Relaxed structures: ZnHgSSe

The amount of Cl in strained ZnHgSSe was varied, by putting it in place of one Se atom in cells of 32 and 16 atoms. In each cell the atoms and the lattice normal to the strained plane relaxed.

ZnHgSSe (Pmm2), under +3% of biaxial strain in the (001) plane ({001} on the underlying tetragonal axes), relaxed in PBEsol (VASP):
{"group": "Pmm2", "cell": {"a": 4.137, "b": 4.195, "c": 5.576}, "sites": [["Hg", "1a", 0, 0, 0.985], ["S", "1b", 0, 0.5, 0.7225], ["Se", "1c", 0.5, 0, 0.2802], ["Zn", "1d", 0.5, 0.5, 0.5123]]}

Cl substituting for Se in ZnHgSSe (Pmm2), under +3% of biaxial strain in the (001) plane ({001} on the underlying tetragonal axes), 12.5% Cl, relaxed in PBEsol (VASP):
{"group": "Fmm2", "cell": {"a": 16.547, "b": 16.78, "c": 11.301}, "sites": [["Cl", "4a", 0, 0, 0.2754], ["Hg", "8d", 0.1257, 0, 0.6223], ["Hg", "8d", 0.1421, 0, 0.099], ["Hg", "16e", 0.124, 0.2479, 0.6185], ["S", "16e", 0.1246, 0.1234, 0.4868], ["S", "16e", 0.1248, 0.1274, 0.9847], ["Se", "4a", 0, 0, 0.7667], ["Se", "8b", 0.25, 0.25, 0.2632], ["Se", "8c", 0, 0.2481, 0.2661], ["Se", "8d", 0.248, 0, 0.269], ["Zn", "8c", 0, 0.1258, 0.8799], ["Zn", "8c", 0, 0.1261, 0.3876], ["Zn", "16e", 0.2488, 0.1273, 0.381]]}

Cl substituting for Se in ZnHgSSe (Pmm2), under +3% of biaxial strain in the (001) plane ({001} on the underlying tetragonal axes), 25% Cl, relaxed in PBEsol (VASP):
16
Lattice="4.1368 -4.1951 -5.713 4.1368 4.1951 5.713 -4.1368 -4.1951 5.713" pbc="T T T"
Zn 6.205 -2.076 -2.789
Zn 2.068 -2.082 -2.735
S 4.142 -2.154 -1.603
Se 2.068 -4.195 1.615
Se 2.068 0 1.655
Cl 6.205 0 1.713
Zn 2.068 -2.119 2.924
Zn -2.068 -2.113 2.978
S 0.005 -2.041 4.11
S 4.131 -2.041 4.11
S 4.131 2.041 4.11
Hg -3.898 -4.195 5.464
Hg -0.239 -4.195 5.464
Hg 0.001 0 5.675
Hg 4.135 0 5.675
Se 2.068 0 7.341
